Relaxed structures: LaCuO3

A uniaxial stress strained LaCuO3 along [11-20]. Positive strain is tensile. The atoms and the rest of the lattice relaxed, so that the only stress is the imposed one.

LaCuO3 (R-3c), relaxed in BEEF-vdW (VASP):
{"group": "R-3c", "cell": {"a": 5.604, "c": 13.286}, "sites": [["Cu", "6b", 0, 0, 0], ["La", "6a", 0, 0, 0.25], ["O", "18e", 0, 0.4375, 0.75]]}

LaCuO3 (R-3c), -1% uniaxial strain along [11-20], relaxed in r2SCAN (VASP):
{"group": "C2/c", "cell": {"a": 9.374, "b": 5.438, "c": 5.428, "beta": 124.23}, "sites": [["Cu", "4d", 0.25, 0.25, 0.5], ["La", "4e", 0, 0.2504, 0.75], ["O", "4e", 0, 0.2905, 0.25], ["O", "8f", 0.2301, 0.0314, 0.1985]]}

LaCuO3 (R-3c), -1% uniaxial strain along [11-20], relaxed in PBEsol (VASP):
{"group": "C2/c", "cell": {"a": 9.296, "b": 5.421, "c": 5.388, "beta": 123.93}, "sites": [["Cu", "4d", 0.25, 0.25, 0.5], ["La", "4e", 0, 0.2505, 0.75], ["O", "4e", 0, 0.2939, 0.25], ["O", "8f", 0.2286, 0.0332, 0.1953]]}

LaCuO3 (R-3c), +1% uniaxial strain along [11-20], relaxed in r2SCAN (VASP):
{"group": "C2/c", "cell": {"a": 9.33, "b": 5.548, "c": 5.408, "beta": 124.74}, "sites": [["Cu", "4d", 0.25, 0.25, 0.5], ["La", "4e", 0, 0.2486, 0.75], ["O", "4e", 0, 0.3093, 0.25], ["O", "8f", 0.2193, 0.0118, 0.2077]]}

LaCuO3 (R-3c), +1% uniaxial strain along [11-20], relaxed in PBEsol (VASP):
{"group": "C2/c", "cell": {"a": 9.273, "b": 5.531, "c": 5.371, "beta": 124.77}, "sites": [["Cu", "4d", 0.25, 0.25, 0.5], ["La", "4e", 0, 0.2478, 0.75], ["O", "4e", 0, 0.3135, 0.25], ["O", "8f", 0.2164, 0.0083, 0.2082]]}

LaCuO3 (R-3c), +2% uniaxial strain along [11-20], relaxed in r2SCAN (VASP):
{"group": "C2/c", "cell": {"a": 9.329, "b": 5.603, "c": 5.395, "beta": 125.06}, "sites": [["Cu", "4d", 0.25, 0.25, 0.5], ["La", "4e", 0, 0.2489, 0.75], ["O", "4e", 0, 0.3131, 0.25], ["O", "8f", 0.2175, 0.0048, 0.2129]]}

LaCuO3 (R-3c), +2% uniaxial strain along [11-20], relaxed in PBEsol (VASP):
{"group": "C2/c", "cell": {"a": 9.276, "b": 5.585, "c": 5.356, "beta": 125.12}, "sites": [["Cu", "4d", 0.25, 0.25, 0.5], ["La", "4e", 0, 0.2483, 0.75], ["O", "4e", 0, 0.3168, 0.25], ["O", "8f", 0.2152, 0.0019, 0.2133]]}

LaCuO3 (R-3c), +2% uniaxial strain along [11-20], relaxed in BEEF-vdW (VASP):
{"group": "C2/c", "cell": {"a": 9.472, "b": 5.716, "c": 5.463, "beta": 125.03}, "sites": [["Cu", "4d", 0.25, 0.25, 0.5], ["La", "4e", 0, 0.2468, 0.75], ["O", "4e", 0, 0.3255, 0.25], ["O", "8f", 0.2097, 0.0026, 0.2072]]}

LaCuO3 (R-3c), +2% uniaxial strain along [11-20], other dimensions held, relaxed in r2SCAN (VASP) (doubtful: two programs disagree under PBEsol):
{"group": "C2/c", "cell": {"a": 9.336, "b": 5.603, "c": 5.416, "beta": 124.3}, "sites": [["Cu", "4d", 0.25, 0.25, 0.5], ["La", "4e", 0, 0.2501, 0.75], ["O", "4e", 0, 0.3096, 0.25], ["O", "8f", 0.2201, 0.0209, 0.1999]]}

LaCuO3 (R-3c), +2% uniaxial strain along [11-20], other dimensions held, relaxed in PBEsol (Quantum ESPRESSO) (doubtful: two programs disagree under PBEsol):
{"group": "C2/c", "cell": {"a": 9.263, "b": 5.583, "c": 5.38, "beta": 124.08}, "sites": [["Cu", "4d", 0.25, 0.25, 0.5], ["La", "4e", 0, 0.2498, 0.75], ["O", "4e", 0, 0.3121, 0.25], ["O", "8f", 0.2186, 0.021, 0.1981]]}
